Relaxed structures: TaIrNiZn

Films of TaIrNiZn with (100) faces were cut to different thicknesses. Each has the bulk's composition, and bare surfaces. The in-plane lattice was held at the bulk's, and all atoms relaxed.

The (100) surface of TaIrNiZn (I-4m2), 3.9 Å film, relaxed in r2SCAN:
8
Lattice="3.9018 0 0 0 7.2851 0 0 0 14.9377" pbc="T T F"
Ni 0 2.111 6.302
Zn 1.951 6.894 6.277
Ta 1.951 3.88 6.649
Ir 0 5.328 7.043
Ir 1.951 1.685 7.895
Ta 0 0.238 8.289
Ni 1.951 5.753 8.635
Zn 0 3.252 8.66

The (100) surface of TaIrNiZn (I-4m2), 3.9 Å film, relaxed in PBEsol:
8
Lattice="3.8751 0 0 0 7.2965 0 0 0 14.9377" pbc="T T F"
Ni 0 1.936 6.349
Zn 1.938 6.995 6.282
Ta 1.938 3.918 6.634
Ir 0 5.391 6.993
Ir 1.938 1.743 7.944
Ta 0 0.27 8.304
Ni 1.938 5.585 8.589
Zn 0 3.347 8.656

The (100) surface of TaIrNiZn (I-4m2), 5.8 Å film, relaxed in r2SCAN:
12
Lattice="3.9018 0 0 0 7.2851 0 0 0 16.8753" pbc="T T F"
Zn 1.951 7.27 6.326
Ta 1.951 3.649 6.46
Ni 0 1.965 6.642
Ir 0 5.423 6.602
Ta 0 0.017 8.438
Ir 1.951 1.811 8.438
Zn 0 3.647 8.438
Ni 1.951 5.261 8.438
Ni 0 1.965 10.233
Ir 0 5.423 10.274
Ta 1.951 3.649 10.415
Zn 1.951 7.27 10.55

The (100) surface of TaIrNiZn (I-4m2), 5.8 Å film, relaxed in PBEsol:
12
Lattice="3.8751 0 0 0 7.2965 0 0 0 16.8753" pbc="T T F"
Zn 1.938 7.293 6.344
Ta 1.938 3.66 6.47
Ir 0 5.429 6.61
Ni 0 1.942 6.659
Ta 0 0.013 8.438
Ir 1.938 1.828 8.438
Zn 0 3.653 8.438
Ni 1.938 5.284 8.438
Ni 0 1.942 10.216
Ir 0 5.429 10.266
Ta 1.938 3.66 10.405
Zn 1.938 7.293 10.531

The (100) surface of TaIrNiZn (I-4m2), 7.8 Å film, relaxed in r2SCAN:
16
Lattice="3.9018 0 0 0 7.2851 0 0 0 18.813" pbc="T T F"
Zn 1.951 0.024 6.265
Ta 1.951 3.614 6.514
Ni 0 1.977 6.619
Ir 0 5.396 6.588
Ta 0 7.284 8.326
Ir 1.951 1.821 8.418
Ni 1.951 5.386 8.44
Zn 0 3.638 8.496
Zn 1.951 7.28 10.317
Ni 0 1.744 10.373
Ir 0 5.463 10.395
Ta 1.951 3.642 10.487
Ir 1.951 1.753 12.225
Ni 1.951 5.62 12.194
Ta 0 7.257 12.299
Zn 0 3.666 12.548

The (100) surface of TaIrNiZn (I-4m2), 7.8 Å film, relaxed in PBEsol:
16
Lattice="3.8751 0 0 0 7.2965 0 0 0 18.813" pbc="T T F"
Zn 1.938 0.022 6.294
Ta 1.938 3.631 6.526
Ni 0 1.963 6.643
Ir 0 5.399 6.608
Ta 0 0.002 8.336
Ir 1.938 1.831 8.425
Ni 1.938 5.396 8.449
Zn 0 3.645 8.505
Zn 1.938 7.293 10.308
Ni 0 1.748 10.364
Ir 0 5.48 10.388
Ta 1.938 3.65 10.477
Ir 1.938 1.751 12.205
Ni 1.938 5.611 12.17
Ta 0 7.279 12.287
Zn 0 3.67 12.519
